Relaxed structures: GaSb

Hydrostatic pressure was applied to GaSb. The atoms and the lattice relaxed at each pressure.

GaSb (F-43m), at 1 GPa, relaxed in PBEsol (VASP):
{"group": "F-43m", "cell": {"a": 6.074}, "sites": [["Ga", "4a", 0, 0, 0], ["Sb", "4d", 0.25, 0.25, 0.75]]}

GaSb (F-43m), at 1 GPa, relaxed in LDA (ABINIT):
{"group": "F-43m", "cell": {"a": 6.012}, "sites": [["Ga", "4a", 0, 0, 0], ["Sb", "4d", 0.25, 0.25, 0.75]]}

GaSb (F-43m), at 1 GPa, relaxed in r2SCAN+D4 (VASP):
{"group": "F-43m", "cell": {"a": 6.073}, "sites": [["Ga", "4a", 0, 0, 0], ["Sb", "4d", 0.25, 0.25, 0.75]]}

GaSb (F-43m), at 2 GPa, relaxed in PBEsol (VASP):
{"group": "F-43m", "cell": {"a": 6.04}, "sites": [["Ga", "4a", 0, 0, 0], ["Sb", "4d", 0.25, 0.25, 0.75]]}

GaSb (F-43m), at 2 GPa, relaxed in LDA (ABINIT):
{"group": "F-43m", "cell": {"a": 5.98}, "sites": [["Ga", "4a", 0, 0, 0], ["Sb", "4d", 0.25, 0.25, 0.75]]}

GaSb (F-43m), at 2 GPa, relaxed in r2SCAN+D4 (VASP):
{"group": "F-43m", "cell": {"a": 6.04}, "sites": [["Ga", "4a", 0, 0, 0], ["Sb", "4d", 0.25, 0.25, 0.75]]}

GaSb (F-43m), at 3 GPa, relaxed in PBEsol (VASP):
{"group": "F-43m", "cell": {"a": 6.008}, "sites": [["Ga", "4a", 0, 0, 0], ["Sb", "4d", 0.25, 0.25, 0.75]]}

GaSb (F-43m), at 3 GPa, relaxed in r2SCAN+D4 (VASP):
{"group": "F-43m", "cell": {"a": 6.011}, "sites": [["Ga", "4a", 0, 0, 0], ["Sb", "4d", 0.25, 0.25, 0.75]]}

GaSb (F-43m), at 4 GPa, relaxed in PBEsol (VASP):
{"group": "F-43m", "cell": {"a": 5.979}, "sites": [["Ga", "4a", 0, 0, 0], ["Sb", "4d", 0.25, 0.25, 0.75]]}

GaSb (F-43m), at 4 GPa, relaxed in LDA (ABINIT):
{"group": "F-43m", "cell": {"a": 5.923}, "sites": [["Ga", "4a", 0, 0, 0], ["Sb", "4d", 0.25, 0.25, 0.75]]}

GaSb (F-43m), at 4 GPa, relaxed in r2SCAN+D4 (VASP):
{"group": "F-43m", "cell": {"a": 5.983}, "sites": [["Ga", "4a", 0, 0, 0], ["Sb", "4d", 0.25, 0.25, 0.75]]}
